Cubic SrMgFeH6 from first principles

This crystal was built from BaCaFeH6 (F-43m; itself made from Ca2RuH6 by substitution) by replacing Ca by Sr, then replacing Sr by Mg, then replacing Ba by Sr.

How was it computed?
We optimised the atoms and lattice with plane-wave PBEsol in Quantum ESPRESSO, keeping the symmetry. We then ran the hybrid PBE0 (VASP) on the result. For comparison we relaxed it with the machine-learned potential SevenNet-0.

Computing times, on virtual CPUs of a shared server
Method | k-points | One run
PBEsol (Quantum ESPRESSO) | 6×6×6 | 1.9 min on 1 CPU
r2SCAN (GPAW) | 6×6×6 | not given
PBE0 (VASP) | 3×3×3 | not given
SevenNet-0 | n/a | under 1 s on 1 CPU
One run is the wall time to compute the 9-atom cell from scratch, at fixed geometry with those k-points, plus any analysis of its bands, orbitals and charges, which differs between methods.

A machine-learned potential finds that this structure, once disturbed, distorts and gains at least 25 meV per atom. The PBE0 k-mesh misses a band edge, which was reached by a step of 0.39 eV along the PBEsol bands. The properties listed below are for a state with no moment on Fe.

What does the calculation predict?
Property | PBEsol | PBE0 | SevenNet-0
Band gap (eV) | 1.38 | 4.46 | n/a
Formation energy (eV/atom) | −0.416 | n/a | −0.417
Volume per atom (Å³) | 9.12 | n/a | 9.55
Highest TO phonon at Γ (cm⁻¹) | n/a | n/a | 1930

In PBEsol the gap is nearly direct; the valence edge is mainly Fe d; the conduction edge is mainly Fe d.

What is known of its stability?
At 0 K, PBEsol in the program VASP finds no imaginary vibration at the zone centre, though SevenNet-0 finds it unstable, with imaginary vibration at the zone centre (down to 489i cm⁻¹).

Where are the atoms?
The crystal is cubic (F-43m). Its primitive cell in POSCAR format:
SrMgFeH6
1.0
0 3.4492 3.4492
3.4492 0 3.4492
3.4492 3.4492 0
H Mg Fe Sr
6 1 1 1
Direct
0.2291 0.7709 0.2291
0.2291 0.2291 0.7709
0.7709 0.2291 0.2291
0.7709 0.2291 0.7709
0.7709 0.7709 0.2291
0.2291 0.7709 0.7709
0.25 0.25 0.25
0 0 0
0.75 0.75 0.75